Tetragonal LaRh2InSb from first principles

LaRh2InSb was derived from SmRh2InBi (I4mm; itself made from SmRh2Ge2 by substitution) by replacing Sm by La, then replacing Bi by Sb.

The geometry is from PBEsol (VASP, 450 eV cutoff) under symmetry constraints. Single-point runs followed with LAK (VASP). Values from the machine-learned potential MACE-MPA-0 follow a separate relaxation.

Computing times, on virtual CPUs of a shared server
Method | k-points | One run
PBEsol (VASP) | 9×9×9 | 99 s on 1 CPU
LAK (VASP) | 9×9×9 | 6.1 min on 1 CPU
MACE-MPA-0 | n/a | under 1 s on 1 CPU
One run is the wall time to compute the 5-atom cell from scratch, at fixed geometry with those k-points, plus any analysis of its bands, orbitals and charges, which differs between methods.

The density of states is a broadened average over interpolated bands, and can be 20% or more from the value at the Fermi level itself.

The crystal is tetragonal (I4mm). Its primitive cell in extended XYZ format, in Å:
5
Lattice="0 -4.3805 0 -4.3805 0 0 2.1903 -2.1903 -5.6051" pbc="T T T"
Rh -2.19 -4.381 -2.765
Rh 0 -2.19 -2.765
In 0 -4.381 -4.195
La 0 -4.381 -0.043
Sb -2.19 -2.19 -1.442

Property | PBEsol | MACE-MPA-0 | LAK
Formation energy (eV/atom) | −0.640 | −0.680 | n/a
Volume per atom (Å³) | 21.51 | 22.61 | n/a
Bulk modulus (GPa) | n/a | 76 | n/a
Density of states at E_F (states/eV per atom) | 0.70 | n/a | 0.57

It has no band gap in PBEsol, and the states at the Fermi level are mainly Rh d.

At 0 K, MACE-MPA-0 finds no imaginary vibration in a supercell of 40 atoms.